Relaxed structures from a DFT study of Zn on W's site in WSe2 (P63/mmc)

They can include metastable forms and reference structures, such as a clean host or a free molecule. Learned potentials proposed many of the starting structures, and made any amorphous part.

A periodic cell (Se76W37Zn), relaxed in r2SCAN+rVV10:
114
Lattice="-11.5501 -8.5737 0 -13.2001 5.7158 0 -6.6001 0 -13.1509" pbc="T T T"
Se -26.33 -1.938 -11.556
Se -16.493 -1.823 -11.561
Se -16.393 -7.683 -11.531
Se -24.73 -4.776 -11.534
Se -21.431 -4.771 -11.522
Se -14.919 -4.799 -11.483
Se -18.149 -4.622 -11.531
Se -23.083 -1.911 -11.527
Se -13.219 -1.927 -11.533
Se -9.936 -1.933 -11.533
Se -19.806 -1.849 -11.539
Se -24.776 0.942 -11.535
Se -11.58 0.934 -11.538
Se -8.284 0.928 -11.5
Se -21.469 0.965 -11.536
Se -18.164 0.981 -11.529
Se -14.846 0.957 -11.532
Se -19.806 3.822 -11.528
Se -16.465 3.786 -11.541
W -14.752 -6.778 -9.866
W -26.371 -3.821 -9.865
W -23.087 -3.825 -9.864
W -13.221 -3.826 -9.865
W -19.849 -3.72 -9.862
W -16.545 -3.658 -9.863
W -24.735 -0.96 -9.865
W -11.578 -0.968 -9.864
W -8.295 -0.993 -9.864
W -21.449 -0.928 -9.864
W -18.141 -0.918 -9.864
W -14.849 -0.944 -9.864
W -23.129 1.887 -9.865
W -19.824 1.923 -9.864
W -16.493 1.907 -9.864
W -13.203 1.902 -9.864
W -9.951 1.876 -9.863
W -18.115 4.675 -9.865
Zn -18.067 -6.601 -9.85
Se -16.392 -7.684 -8.196
Se -21.432 -4.771 -8.204
Se -14.918 -4.8 -8.246
Se -11.576 -4.774 -8.195
Se -18.149 -4.615 -8.188
Se -26.331 -1.937 -8.175
Se -23.084 -1.911 -8.201
Se -13.219 -1.928 -8.196
Se -9.936 -1.934 -8.196
Se -19.807 -1.848 -8.188
Se -16.493 -1.822 -8.167
Se -11.581 0.934 -8.19
Se -8.29 0.924 -8.221
Se -21.47 0.965 -8.193
Se -18.164 0.982 -8.2
Se -14.847 0.958 -8.197
Se -19.805 3.822 -8.201
Se -16.466 3.787 -8.188
Se -13.18 3.798 -8.194
Se -18.148 -6.668 -4.959
Se -14.846 -6.669 -4.953
Se -23.1 -3.809 -4.95
Se -19.801 -3.809 -4.954
Se -16.498 -3.81 -4.955
Se -13.2 -3.813 -4.952
Se -9.901 -3.811 -4.95
Se -18.15 -0.952 -4.951
Se -14.849 -0.952 -4.951
Se -11.549 -0.952 -4.953
Se -8.249 -0.953 -4.955
Se -4.949 -0.954 -4.952
Se -19.801 1.906 -4.951
Se -16.5 1.906 -4.951
Se -13.2 1.907 -4.952
Se -9.899 1.906 -4.956
Se -11.549 -6.668 -4.946
Se -21.451 -0.953 -4.95
Se -14.85 4.765 -4.949
W -13.199 -7.62 -3.284
W -21.45 -4.763 -3.289
W -18.149 -4.762 -3.293
W -14.85 -4.764 -3.288
W -11.55 -4.762 -3.284
W -8.251 -4.763 -3.287
W -23.099 -1.905 -3.283
W -19.8 -1.905 -3.288
W -16.499 -1.905 -3.289
W -13.2 -1.906 -3.289
W -9.898 -1.905 -3.289
W -6.6 -1.905 -3.287
W -18.15 0.953 -3.287
W -14.85 0.953 -3.288
W -11.549 0.954 -3.29
W -8.249 0.954 -3.293
W -4.948 0.953 -3.291
W -16.499 3.811 -3.286
W -13.2 3.811 -3.287
Se -14.85 -6.669 -1.621
Se -11.549 -6.667 -1.617
Se -23.099 -3.812 -1.622
Se -19.799 -3.811 -1.626
Se -16.5 -3.811 -1.626
Se -13.201 -3.81 -1.622
Se -9.899 -3.808 -1.621
Se -6.602 -3.811 -1.623
Se -21.448 -0.952 -1.621
Se -18.149 -0.953 -1.625
Se -14.849 -0.953 -1.625
Se -11.549 -0.952 -1.626
Se -4.95 -0.951 -1.624
Se -8.249 -0.95 -1.627
Se -16.5 1.905 -1.624
Se -13.199 1.906 -1.625
Se -9.898 1.905 -1.627
Se -6.599 1.906 -1.629
Se -14.85 4.764 -1.621

A periodic cell (Se76W37Zn, charge -1, atomic moments summing to 0.9 μB), relaxed in r2SCAN+rVV10:
114
Lattice="-11.5501 -8.5737 0 -13.2001 5.7158 0 -6.6001 0 -13.1509" pbc="T T T"
Se -16.422 -7.672 -11.523
Se -24.737 -4.764 -11.527
Se -21.437 -4.768 -11.51
Se -14.893 -4.776 -11.499
Se -18.166 -4.656 -11.514
Se -26.358 -1.925 -11.543
Se -23.091 -1.901 -11.528
Se -13.23 -1.914 -11.527
Se -9.961 -1.933 -11.547
Se -19.814 -1.84 -11.541
Se -16.508 -1.843 -11.548
Se -24.777 0.943 -11.528
Se -11.603 0.937 -11.544
Se -8.334 0.911 -11.513
Se -21.471 0.978 -11.53
Se -18.167 0.986 -11.525
Se -14.858 0.96 -11.531
Se -19.815 3.849 -11.505
Se -16.465 3.788 -11.548
W -14.765 -6.714 -9.861
Zn -18.098 -6.624 -9.858
W -26.388 -3.819 -9.862
W -23.094 -3.806 -9.862
W -13.223 -3.816 -9.861
W -19.834 -3.703 -9.86
W -16.51 -3.691 -9.86
W -24.741 -0.959 -9.862
W -11.584 -0.96 -9.863
W -8.353 -1.004 -9.865
W -21.458 -0.918 -9.862
W -18.157 -0.918 -9.862
W -14.863 -0.933 -9.862
W -23.137 1.902 -9.862
W -19.822 1.928 -9.863
W -16.496 1.911 -9.862
W -13.215 1.902 -9.862
W -9.996 1.88 -9.865
W -18.077 4.701 -9.862
Se -16.42 -7.673 -8.199
Se -21.438 -4.769 -8.214
Se -14.891 -4.776 -8.222
Se -11.576 -4.772 -8.196
Se -18.165 -4.65 -8.202
Se -26.356 -1.925 -8.18
Se -23.091 -1.901 -8.196
Se -13.228 -1.913 -8.197
Se -9.959 -1.931 -8.18
Se -19.815 -1.838 -8.182
Se -16.507 -1.841 -8.174
Se -11.6 0.937 -8.182
Se -8.325 0.916 -8.222
Se -21.471 0.978 -8.195
Se -18.167 0.987 -8.199
Se -14.858 0.961 -8.193
Se -19.816 3.85 -8.221
Se -16.465 3.788 -8.176
Se -13.187 3.809 -8.197
Se -18.148 -6.668 -4.959
Se -14.848 -6.668 -4.952
Se -19.801 -3.809 -4.954
Se -16.498 -3.811 -4.954
Se -18.15 -0.952 -4.951
Se -11.55 -0.953 -4.951
Se -8.25 -0.952 -4.957
Se -4.949 -0.952 -4.954
Se -19.8 1.906 -4.952
Se -16.499 1.906 -4.95
Se -13.2 1.907 -4.951
Se -9.899 1.907 -4.956
Se -11.549 -6.668 -4.945
Se -23.099 -3.809 -4.95
Se -13.199 -3.812 -4.949
Se -9.901 -3.812 -4.949
Se -21.452 -0.953 -4.949
Se -14.848 -0.953 -4.95
Se -14.85 4.766 -4.948
W -13.2 -7.62 -3.282
W -21.45 -4.762 -3.287
W -18.149 -4.762 -3.292
W -14.849 -4.763 -3.287
W -11.55 -4.763 -3.282
W -8.249 -4.763 -3.287
W -23.099 -1.905 -3.282
W -19.8 -1.904 -3.287
W -16.499 -1.906 -3.288
W -13.199 -1.907 -3.286
W -9.898 -1.905 -3.288
W -6.6 -1.904 -3.289
W -18.15 0.954 -3.288
W -14.849 0.954 -3.287
W -11.549 0.954 -3.288
W -8.249 0.953 -3.293
W -4.948 0.954 -3.291
W -16.5 3.812 -3.287
W -13.199 3.812 -3.287
Se -14.851 -6.668 -1.62
Se -11.549 -6.668 -1.616
Se -23.099 -3.811 -1.619
Se -19.799 -3.811 -1.625
Se -16.5 -3.812 -1.624
Se -13.2 -3.81 -1.619
Se -9.898 -3.809 -1.62
Se -6.6 -3.81 -1.624
Se -21.449 -0.952 -1.62
Se -18.149 -0.952 -1.625
Se -14.85 -0.953 -1.624
Se -11.548 -0.951 -1.624
Se -8.249 -0.951 -1.626
Se -4.95 -0.951 -1.625
Se -16.499 1.906 -1.624
Se -13.199 1.907 -1.623
Se -9.898 1.905 -1.626
Se -6.6 1.906 -1.629
Se -14.85 4.764 -1.619

A periodic cell (Se76W37Zn, charge +1, atomic moments summing to 0.9 μB), relaxed in r2SCAN+rVV10:
114
Lattice="-11.5501 -8.5737 0 -13.2001 5.7158 0 -6.6001 0 -13.1509" pbc="T T T"
Se -26.358 -1.93 -11.552
Se -9.951 -1.946 -11.561
Se -19.811 -1.831 -11.56
Se -16.498 -1.842 -11.56
Se -11.609 0.926 -11.57
Se -8.339 0.895 -11.562
Se -16.467 3.786 -11.555
Se -16.442 -7.668 -11.514
Se -24.735 -4.768 -11.547
Se -21.412 -4.774 -11.526
Se -14.909 -4.792 -11.492
Se -18.157 -4.639 -11.521
Se -23.093 -1.91 -11.542
Se -13.223 -1.932 -11.542
Se -24.779 0.938 -11.544
Se -21.471 0.966 -11.546
Se -18.159 0.975 -11.54
Se -14.852 0.955 -11.541
Se -19.801 3.82 -11.538
W -14.771 -6.749 -9.855
W -26.381 -3.824 -9.871
W -23.086 -3.821 -9.88
W -13.219 -3.829 -9.867
W -19.812 -3.68 -9.874
W -16.516 -3.673 -9.854
W -24.74 -0.959 -9.872
W -11.578 -0.964 -9.881
W -8.313 -1.015 -9.896
W -21.459 -0.931 -9.876
W -18.149 -0.924 -9.871
W -14.85 -0.947 -9.873
W -9.975 1.836 -9.904
W -23.132 1.888 -9.876
W -19.819 1.917 -9.877
W -16.495 1.907 -9.873
W -13.203 1.907 -9.878
W -18.098 4.686 -9.868
Zn -18.084 -6.595 -9.823
Se -8.297 0.92 -8.25
Se -16.403 -7.689 -8.184
Se -21.411 -4.788 -8.247
Se -14.898 -4.787 -8.223
Se -11.57 -4.777 -8.199
Se -18.155 -4.598 -8.178
Se -26.341 -1.935 -8.182
Se -23.088 -1.916 -8.209
Se -13.214 -1.922 -8.205
Se -9.939 -1.93 -8.206
Se -19.816 -1.83 -8.186
Se -16.492 -1.822 -8.174
Se -11.584 0.931 -8.201
Se -21.47 0.968 -8.206
Se -18.162 0.98 -8.208
Se -14.846 0.958 -8.208
Se -19.813 3.824 -8.223
Se -16.464 3.78 -8.187
Se -13.176 3.802 -8.206
Se -18.147 -6.666 -4.968
Se -14.844 -6.667 -4.962
Se -11.547 -6.666 -4.956
Se -23.096 -3.808 -4.961
Se -19.799 -3.806 -4.962
Se -16.495 -3.807 -4.962
Se -13.198 -3.81 -4.96
Se -9.898 -3.809 -4.96
Se -21.449 -0.95 -4.959
Se -18.148 -0.95 -4.959
Se -14.847 -0.95 -4.96
Se -11.547 -0.95 -4.962
Se -8.247 -0.95 -4.964
Se -4.948 -0.952 -4.962
Se -19.799 1.909 -4.961
Se -16.498 1.908 -4.96
Se -13.197 1.908 -4.962
Se -9.897 1.908 -4.965
Se -14.848 4.767 -4.959
W -13.198 -7.619 -3.294
W -21.448 -4.761 -3.298
W -18.147 -4.76 -3.302
W -14.847 -4.762 -3.297
W -11.548 -4.761 -3.295
W -8.249 -4.761 -3.297
W -23.097 -1.903 -3.294
W -19.799 -1.903 -3.297
W -16.497 -1.903 -3.298
W -13.197 -1.904 -3.299
W -9.897 -1.903 -3.299
W -6.599 -1.903 -3.297
W -18.149 0.955 -3.297
W -14.847 0.955 -3.299
W -11.546 0.956 -3.3
W -8.247 0.955 -3.303
W -4.947 0.955 -3.302
W -16.497 3.813 -3.298
W -13.197 3.813 -3.299
Se -14.849 -6.667 -1.633
Se -11.547 -6.666 -1.628
Se -23.097 -3.809 -1.633
Se -19.797 -3.809 -1.637
Se -16.497 -3.81 -1.636
Se -13.197 -3.807 -1.633
Se -9.897 -3.807 -1.633
Se -6.6 -3.809 -1.634
Se -21.447 -0.95 -1.632
Se -18.148 -0.95 -1.635
Se -14.847 -0.95 -1.636
Se -11.547 -0.95 -1.638
Se -8.247 -0.948 -1.637
Se -4.947 -0.949 -1.636
Se -16.498 1.907 -1.635
Se -13.197 1.909 -1.636
Se -9.896 1.907 -1.637
Se -6.597 1.909 -1.64
Se -14.847 4.764 -1.633

A periodic cell (Se76W37Zn, charge -4), relaxed in r2SCAN+rVV10:
114
Lattice="-11.5501 -8.5737 0 -13.2001 5.7158 0 -6.6001 0 -13.1509" pbc="T T T"
Se -16.516 -1.864 -11.553
Se -16.451 -7.671 -11.495
Se -24.74 -4.782 -11.517
Se -21.441 -4.782 -11.501
Se -14.892 -4.792 -11.496
Se -18.172 -4.674 -11.513
Se -26.368 -1.94 -11.546
Se -23.092 -1.914 -11.519
Se -19.817 -1.852 -11.548
Se -13.235 -1.928 -11.519
Se -9.959 -1.936 -11.543
Se -24.781 0.929 -11.52
Se -14.862 0.943 -11.525
Se -11.601 0.919 -11.546
Se -8.318 0.913 -11.488
Se -21.476 0.97 -11.52
Se -18.165 0.971 -11.515
Se -19.815 3.83 -11.499
Se -16.469 3.781 -11.548
W -14.755 -6.714 -9.855
Zn -18.125 -6.637 -9.86
W -26.394 -3.83 -9.857
W -23.093 -3.824 -9.859
W -13.229 -3.833 -9.857
W -19.85 -3.701 -9.862
W -16.487 -3.702 -9.861
W -24.752 -0.986 -9.858
W -14.886 -0.951 -9.859
W -11.587 -0.972 -9.857
W -8.341 -1.041 -9.856
W -21.449 -0.927 -9.858
W -18.16 -0.939 -9.859
W -23.15 1.901 -9.857
W -19.821 1.921 -9.858
W -16.488 1.909 -9.858
W -13.214 1.872 -9.858
W -10.02 1.871 -9.858
W -18.083 4.671 -9.857
Se -16.446 -7.674 -8.214
Se -21.439 -4.78 -8.217
Se -14.893 -4.789 -8.219
Se -11.581 -4.788 -8.195
Se -18.17 -4.686 -8.22
Se -26.366 -1.94 -8.168
Se -23.092 -1.914 -8.197
Se -19.815 -1.856 -8.171
Se -16.518 -1.866 -8.165
Se -13.236 -1.928 -8.197
Se -9.961 -1.937 -8.171
Se -14.862 0.942 -8.191
Se -11.601 0.92 -8.169
Se -8.322 0.912 -8.218
Se -21.475 0.969 -8.195
Se -18.165 0.97 -8.201
Se -19.814 3.829 -8.215
Se -16.468 3.78 -8.166
Se -13.189 3.792 -8.199
Se -18.148 -6.668 -4.963
Se -14.848 -6.67 -4.957
Se -19.802 -3.81 -4.958
Se -16.499 -3.812 -4.96
Se -13.199 -3.812 -4.951
Se -18.152 -0.952 -4.951
Se -11.55 -0.955 -4.953
Se -8.25 -0.952 -4.961
Se -4.948 -0.95 -4.96
Se -19.802 1.905 -4.951
Se -16.499 1.907 -4.95
Se -13.199 1.909 -4.95
Se -9.897 1.907 -4.961
Se -11.549 -6.668 -4.943
Se -23.101 -3.808 -4.95
Se -9.901 -3.813 -4.947
Se -21.452 -0.953 -4.948
Se -14.847 -0.953 -4.95
Se -14.848 4.766 -4.949
W -13.202 -7.62 -3.28
W -21.451 -4.762 -3.284
W -18.149 -4.76 -3.293
W -14.85 -4.764 -3.286
W -11.55 -4.761 -3.278
W -8.25 -4.765 -3.283
W -23.098 -1.906 -3.277
W -19.803 -1.906 -3.284
W -16.5 -1.909 -3.289
W -13.199 -1.909 -3.282
W -9.898 -1.905 -3.286
W -6.599 -1.902 -3.288
W -18.15 0.955 -3.285
W -14.848 0.955 -3.285
W -11.548 0.954 -3.289
W -8.249 0.951 -3.295
W -4.947 0.953 -3.291
W -16.5 3.814 -3.286
W -13.199 3.813 -3.282
Se -14.851 -6.669 -1.614
Se -11.55 -6.668 -1.608
Se -23.099 -3.809 -1.61
Se -19.798 -3.813 -1.621
Se -16.501 -3.812 -1.62
Se -13.201 -3.812 -1.611
Se -9.9 -3.809 -1.612
Se -6.6 -3.808 -1.619
Se -21.45 -0.954 -1.609
Se -18.148 -0.953 -1.621
Se -14.851 -0.953 -1.621
Se -11.548 -0.951 -1.62
Se -8.248 -0.95 -1.624
Se -4.95 -0.95 -1.62
Se -16.498 1.908 -1.62
Se -13.196 1.906 -1.617
Se -9.896 1.903 -1.625
Se -6.599 1.907 -1.628
Se -14.851 4.767 -1.611

A periodic cell (Se76W37Zn, charge -3, atomic moments summing to 0.9 μB), relaxed in r2SCAN+rVV10:
114
Lattice="-11.5501 -8.5737 0 -13.2001 5.7158 0 -6.6001 0 -13.1509" pbc="T T T"
Se -11.606 0.95 -11.55
Se -16.448 -7.63 -11.508
Se -21.405 -4.761 -11.494
Se -24.728 -4.741 -11.522
Se -14.871 -4.749 -11.511
Se -18.146 -4.63 -11.508
Se -26.367 -1.899 -11.542
Se -23.083 -1.885 -11.526
Se -13.228 -1.893 -11.522
Se -9.957 -1.913 -11.55
Se -19.806 -1.808 -11.549
Se -16.502 -1.822 -11.549
Se -8.332 0.92 -11.504
Se -24.77 0.959 -11.526
Se -21.467 1.001 -11.525
Se -18.155 1.012 -11.522
Se -14.856 0.987 -11.531
Se -16.468 3.825 -11.547
Se -19.808 3.859 -11.51
W -14.761 -6.657 -9.86
Zn -18.122 -6.609 -9.855
W -26.385 -3.793 -9.861
W -23.076 -3.789 -9.862
W -13.219 -3.801 -9.861
W -19.798 -3.653 -9.862
W -16.461 -3.672 -9.861
W -24.74 -0.953 -9.862
W -8.334 -1.017 -9.863
W -21.449 -0.898 -9.862
W -18.152 -0.893 -9.862
W -14.872 -0.904 -9.861
W -11.58 -0.942 -9.862
W -23.141 1.929 -9.862
W -16.482 1.948 -9.862
W -13.211 1.92 -9.862
W -10.003 1.865 -9.863
W -19.813 1.953 -9.862
W -18.093 4.714 -9.861
Se -16.443 -7.633 -8.209
Se -21.405 -4.762 -8.232
Se -11.569 -4.757 -8.198
Se -14.871 -4.748 -8.211
Se -18.146 -4.628 -8.213
Se -26.366 -1.899 -8.18
Se -23.083 -1.885 -8.198
Se -13.227 -1.893 -8.201
Se -9.956 -1.913 -8.174
Se -19.807 -1.808 -8.175
Se -16.503 -1.821 -8.173
Se -8.33 0.921 -8.223
Se -21.467 1.001 -8.199
Se -18.156 1.011 -8.201
Se -14.856 0.987 -8.191
Se -11.605 0.95 -8.174
Se -16.467 3.824 -8.176
Se -13.177 3.833 -8.202
Se -19.808 3.859 -8.213
Se -18.148 -6.668 -4.963
Se -14.847 -6.669 -4.956
Se -19.801 -3.809 -4.956
Se -16.497 -3.812 -4.958
Se -18.151 -0.953 -4.952
Se -11.549 -0.954 -4.952
Se -8.25 -0.953 -4.959
Se -4.948 -0.951 -4.959
Se -19.801 1.905 -4.953
Se -16.5 1.906 -4.951
Se -9.899 1.907 -4.958
Se -11.548 -6.668 -4.944
Se -23.099 -3.808 -4.949
Se -13.197 -3.813 -4.95
Se -9.901 -3.813 -4.948
Se -21.453 -0.953 -4.948
Se -14.847 -0.953 -4.95
Se -13.199 1.909 -4.95
Se -14.848 4.766 -4.949
W -13.201 -7.62 -3.28
W -21.45 -4.763 -3.285
W -18.149 -4.762 -3.293
W -14.849 -4.764 -3.285
W -11.549 -4.762 -3.278
W -8.25 -4.764 -3.283
W -23.099 -1.905 -3.277
W -19.802 -1.906 -3.285
W -16.499 -1.908 -3.288
W -13.198 -1.908 -3.283
W -9.897 -1.906 -3.286
W -6.599 -1.904 -3.289
W -18.15 0.953 -3.286
W -14.849 0.953 -3.285
W -11.549 0.953 -3.287
W -8.25 0.953 -3.294
W -4.947 0.954 -3.292
W -16.5 3.813 -3.286
W -13.199 3.812 -3.283
Se -14.851 -6.669 -1.615
Se -11.551 -6.669 -1.608
Se -23.098 -3.81 -1.612
Se -19.797 -3.812 -1.621
Se -16.5 -3.813 -1.621
Se -13.2 -3.811 -1.613
Se -9.899 -3.809 -1.613
Se -6.599 -3.808 -1.619
Se -21.449 -0.953 -1.612
Se -18.149 -0.953 -1.621
Se -14.851 -0.953 -1.621
Se -11.548 -0.952 -1.62
Se -4.95 -0.95 -1.622
Se -8.247 -0.95 -1.624
Se -16.5 1.906 -1.621
Se -13.199 1.905 -1.618
Se -9.897 1.904 -1.623
Se -6.599 1.906 -1.628
Se -14.851 4.765 -1.614

A periodic cell (Se76W37Zn), relaxed in r2SCAN+rVV10:
114
Lattice="-11.5501 -8.5737 0 -13.2001 5.7158 0 -6.6001 0 -13.1509" pbc="T T T"
Se -16.378 -7.715 -11.554
Se -18.162 -4.595 -11.561
Se -16.495 -1.824 -11.553
Se -24.737 -4.786 -11.519
Se -21.444 -4.786 -11.509
Se -14.924 -4.808 -11.48
Se -26.335 -1.947 -11.545
Se -23.094 -1.922 -11.516
Se -19.818 -1.85 -11.528
Se -13.22 -1.93 -11.519
Se -9.934 -1.932 -11.519
Se -24.781 0.936 -11.522
Se -11.573 0.929 -11.514
Se -8.264 0.927 -11.46
Se -21.48 0.957 -11.517
Se -18.173 0.976 -11.513
Se -14.85 0.951 -11.519
Se -19.821 3.81 -11.515
Se -16.473 3.774 -11.536
Zn -18.016 -6.573 -9.955
W -14.77 -6.794 -9.864
W -26.383 -3.832 -9.854
W -13.231 -3.834 -9.857
W -19.859 -3.733 -9.862
W -16.558 -3.668 -9.867
W -24.744 -0.966 -9.854
W -14.854 -0.951 -9.853
W -21.463 -0.94 -9.852
W -18.149 -0.929 -9.856
W -23.139 1.887 -9.85
W -16.496 1.903 -9.852
W -18.129 4.652 -9.859
W -23.094 -3.832 -9.849
W -11.578 -0.976 -9.847
W -8.299 -1.009 -9.831
W -19.834 1.918 -9.849
W -13.209 1.891 -9.85
W -9.946 1.873 -9.829
Se -16.419 -7.691 -8.209
Se -21.439 -4.772 -8.186
Se -14.932 -4.812 -8.247
Se -11.588 -4.782 -8.185
Se -18.159 -4.656 -8.218
Se -26.348 -1.943 -8.169
Se -23.097 -1.919 -8.187
Se -19.812 -1.861 -8.185
Se -13.227 -1.938 -8.185
Se -9.945 -1.945 -8.17
Se -16.501 -1.841 -8.163
Se -14.855 0.948 -8.185
Se -11.592 0.926 -8.173
Se -8.299 0.907 -8.196
Se -21.48 0.954 -8.183
Se -18.17 0.971 -8.191
Se -19.808 3.808 -8.179
Se -16.477 3.782 -8.174
Se -13.191 3.791 -8.183
Se -18.148 -6.668 -4.954
Se -19.8 -3.81 -4.95
Se -16.499 -3.811 -4.952
Se -8.249 -0.952 -4.952
Se -9.9 1.906 -4.952
Se -14.848 -6.67 -4.95
Se -11.549 -6.668 -4.942
Se -23.1 -3.809 -4.946
Se -13.201 -3.813 -4.947
Se -9.9 -3.811 -4.946
Se -21.451 -0.953 -4.946
Se -18.149 -0.952 -4.947
Se -14.849 -0.952 -4.948
Se -11.549 -0.952 -4.948
Se -4.949 -0.953 -4.948
Se -19.8 1.907 -4.947
Se -16.5 1.907 -4.946
Se -13.201 1.907 -4.947
Se -14.851 4.765 -4.944
W -13.2 -7.62 -3.28
W -21.45 -4.763 -3.285
W -18.149 -4.763 -3.288
W -14.851 -4.765 -3.286
W -11.55 -4.762 -3.28
W -8.249 -4.764 -3.284
W -23.099 -1.905 -3.279
W -19.799 -1.905 -3.285
W -16.499 -1.906 -3.286
W -13.2 -1.906 -3.285
W -9.898 -1.904 -3.286
W -6.599 -1.904 -3.284
W -18.15 0.954 -3.284
W -14.85 0.953 -3.283
W -11.55 0.954 -3.285
W -8.249 0.953 -3.289
W -4.948 0.953 -3.286
W -16.5 3.812 -3.282
W -13.2 3.812 -3.284
Se -14.85 -6.668 -1.618
Se -11.549 -6.667 -1.614
Se -23.1 -3.812 -1.619
Se -19.799 -3.811 -1.623
Se -16.5 -3.812 -1.623
Se -13.203 -3.81 -1.621
Se -9.898 -3.808 -1.62
Se -6.601 -3.811 -1.62
Se -21.447 -0.952 -1.618
Se -18.148 -0.953 -1.623
Se -14.85 -0.953 -1.622
Se -11.549 -0.952 -1.623
Se -4.95 -0.95 -1.62
Se -8.249 -0.95 -1.624
Se -16.5 1.906 -1.62
Se -13.2 1.907 -1.621
Se -9.898 1.905 -1.624
Se -6.599 1.906 -1.625
Se -14.85 4.765 -1.616

A periodic cell (Se76W37Zn), relaxed in r2SCAN+rVV10:
114
Lattice="-11.5501 -8.5737 0 -13.2001 5.7158 0 -6.6001 0 -13.1509" pbc="T T T"
Se -26.286 -1.945 -11.56
Se -16.455 -1.813 -11.566
Se -16.341 -7.692 -11.545
Se -24.687 -4.778 -11.529
Se -21.393 -4.773 -11.521
Se -14.888 -4.803 -11.472
Se -18.106 -4.609 -11.54
Se -23.046 -1.912 -11.519
Se -13.182 -1.927 -11.529
Se -9.9 -1.94 -11.532
Se -19.767 -1.848 -11.526
Se -24.739 0.939 -11.529
Se -11.543 0.933 -11.531
Se -8.273 0.903 -11.52
Se -21.43 0.963 -11.53
Se -18.127 0.985 -11.521
Se -14.807 0.958 -11.527
Se -19.769 3.817 -11.528
Se -16.427 3.784 -11.538
W -14.706 -6.792 -9.864
Zn -18.052 -6.632 -9.943
W -26.33 -3.82 -9.861
W -23.046 -3.827 -9.858
W -13.182 -3.824 -9.862
W -19.806 -3.733 -9.862
W -16.511 -3.639 -9.859
W -24.707 -0.964 -9.86
W -11.542 -0.974 -9.861
W -8.259 -1.007 -9.862
W -21.417 -0.927 -9.858
W -18.096 -0.918 -9.859
W -14.816 -0.945 -9.86
W -23.093 1.883 -9.86
W -19.79 1.925 -9.859
W -16.453 1.905 -9.86
W -13.167 1.9 -9.86
W -9.908 1.876 -9.86
W -18.083 4.668 -9.866
Se -14.886 -4.805 -8.253
Se -16.362 -7.676 -8.211
Se -21.389 -4.774 -8.198
Se -11.542 -4.776 -8.193
Se -18.098 -4.634 -8.209
Se -26.293 -1.943 -8.164
Se -23.048 -1.911 -8.198
Se -19.764 -1.853 -8.192
Se -13.181 -1.929 -8.194
Se -9.899 -1.938 -8.19
Se -16.454 -1.815 -8.154
Se -11.542 0.932 -8.19
Se -8.24 0.921 -8.238
Se -21.431 0.965 -8.188
Se -18.126 0.986 -8.197
Se -14.807 0.958 -8.193
Se -19.766 3.822 -8.195
Se -16.431 3.79 -8.186
Se -13.139 3.796 -8.191
Se -18.147 -6.667 -4.944
Se -14.846 -6.669 -4.939
Se -11.547 -6.667 -4.931
Se -23.099 -3.808 -4.936
Se -19.799 -3.809 -4.941
Se -16.497 -3.81 -4.941
Se -13.199 -3.813 -4.936
Se -9.901 -3.81 -4.936
Se -21.451 -0.953 -4.937
Se -18.148 -0.951 -4.938
Se -14.847 -0.951 -4.936
Se -11.549 -0.952 -4.938
Se -8.249 -0.951 -4.942
Se -4.948 -0.952 -4.939
Se -19.799 1.907 -4.938
Se -16.498 1.907 -4.937
Se -13.2 1.908 -4.937
Se -9.899 1.906 -4.942
Se -14.849 4.766 -4.935
W -13.198 -7.619 -3.27
W -21.448 -4.762 -3.276
W -18.147 -4.761 -3.279
W -14.848 -4.763 -3.275
W -11.548 -4.761 -3.269
W -8.247 -4.762 -3.275
W -23.096 -1.904 -3.269
W -19.798 -1.904 -3.276
W -16.496 -1.904 -3.276
W -13.198 -1.905 -3.274
W -9.896 -1.902 -3.276
W -6.597 -1.903 -3.276
W -18.148 0.956 -3.276
W -14.848 0.955 -3.273
W -11.548 0.955 -3.275
W -8.247 0.956 -3.28
W -4.946 0.954 -3.278
W -16.498 3.813 -3.273
W -13.198 3.813 -3.274
Se -14.851 -6.668 -1.61
Se -11.548 -6.667 -1.604
Se -23.098 -3.812 -1.61
Se -19.798 -3.811 -1.615
Se -16.499 -3.811 -1.613
Se -13.201 -3.809 -1.609
Se -9.896 -3.807 -1.61
Se -6.601 -3.81 -1.612
Se -21.445 -0.951 -1.609
Se -18.147 -0.952 -1.615
Se -14.849 -0.953 -1.611
Se -11.549 -0.951 -1.613
Se -4.949 -0.95 -1.612
Se -8.247 -0.949 -1.615
Se -16.5 1.906 -1.611
Se -13.198 1.907 -1.611
Se -9.897 1.906 -1.614
Se -6.598 1.907 -1.616
Se -14.85 4.764 -1.608

A periodic cell (Se36W17Zn), relaxed in r2SCAN+rVV10:
54
Lattice="9.9001 0 0 4.95 8.5737 0 0 0 13.1509" pbc="T T T"
Se 8.086 0.851 1.474
Se 1.761 0.833 1.621
Se 4.921 0.933 1.609
Se 6.596 3.819 1.636
Se 9.857 3.954 1.643
Se 4.954 6.65 1.627
Se 8.286 6.686 1.553
Se 11.514 6.654 1.61
Se 3.217 3.766 1.729
Zn 9.87 1.872 2.908
W 6.54 1.894 3.248
W 13.166 7.566 3.245
W 4.941 4.755 3.308
W 8.175 4.917 3.306
W 6.69 7.474 3.294
W 9.893 7.62 3.306
W 3.371 1.811 3.357
W 11.503 4.874 3.365
Se 8.392 1.032 4.757
Se 1.735 0.872 4.948
Se 6.617 3.788 4.94
Se 4.94 6.689 4.937
Se 5.026 0.937 4.995
Se 3.26 3.788 4.965
Se 9.875 3.947 4.972
Se 11.575 6.749 4.997
Se 8.277 6.693 5.067
Se 3.298 1.901 8.182
Se 6.605 1.903 8.185
Se 9.901 1.905 8.187
Se 4.947 4.761 8.183
Se 8.25 4.76 8.186
Se 11.547 4.762 8.181
Se 6.598 7.623 8.188
Se 9.903 7.624 8.19
Se 13.201 7.626 8.184
W 4.955 0.961 9.846
W 3.302 3.812 9.843
W 6.602 3.814 9.845
W 9.905 3.815 9.848
W 4.954 6.67 9.845
W 8.253 6.671 9.846
W 11.558 6.67 9.845
W 1.654 0.957 9.85
W 8.257 0.958 9.852
Se 3.301 1.906 11.51
Se 6.598 1.907 11.509
Se 9.902 1.906 11.517
Se 4.946 4.759 11.508
Se 8.248 4.762 11.507
Se 11.552 4.761 11.509
Se 6.598 7.618 11.509
Se 9.903 7.62 11.505
Se 13.201 7.616 11.508
